Computed properties of Cs7RbPb2Cl12 (R32)

This crystal was built from Cs4PbI6 (R-3c) by replacing I by Cl, then replacing 12.5% of the Cs by Rb in an ordered pattern.

How was it computed?
Structure relaxed by PBE in the program VASP. Also run on that structure: the hybrid HSE06@PBE (GPAW). Relaxed separately: the machine-learned potential PET-MAD-S 1.6+D3(BJ).

Computing times, on virtual CPUs of a shared server
Method | k-points | One run
PBE (VASP) | 3×3×3 | not given
HSE06@PBE (GPAW) | 1×1×1 | 46 s on 6 CPUs
PET-MAD-S 1.6+D3(BJ) | n/a | under 1 s on 1 CPU
One run is the wall time to compute the 22-atom cell from scratch, at fixed geometry with those k-points, plus any analysis of its bands, orbitals and charges, which differs between methods.

Spin-orbit coupling is left out of the properties listed below, though the crystal holds Pb.

What does the calculation predict?
Property | PBE | HSE06@PBE | PET-MAD-S 1.6+D3(BJ)
Band gap (eV) | 4.34 | 5.34 | n/a
Formation energy (eV/atom) | −1.813 | n/a | −2.123
Volume per atom (Å³) | 39.63 | n/a | 36.81
Bulk modulus (GPa) | n/a | n/a | 16

In PBE the gap is nearly direct; the valence edge is mainly Cl p and Pb s; the conduction edge is mainly Pb p and Cl p.

What is known of its stability?
At 0 K, PET-MAD-S 1.6+D3(BJ) finds no imaginary vibration at the zone centre. Its PBE energy of mixing from Cs4PbCl6 and Rb4PbCl6 in the R-3c structure is −4 meV/atom.

Where are the atoms?
data_Cs7RbPb2Cl12
_symmetry_space_group_name_H-M 'R32'
_symmetry_Int_Tables_number 155
_cell_length_a 13.5
_cell_length_b 13.5
_cell_length_c 16.574
_cell_angle_alpha 90
_cell_angle_beta 90
_cell_angle_gamma 120
loop_
_atom_site_label
_atom_site_fract_x
_atom_site_fract_y
_atom_site_fract_z
Cl1 0.0265 0.1857 0.1432
Cl2 0.1884 0.1614 0.3502
Rb1 0 0 0
Cs1 0 0 0.5
Cs2 0 0.3718 0
Cs3 0 0.6282 0.5
Pb1 0 0 0.2472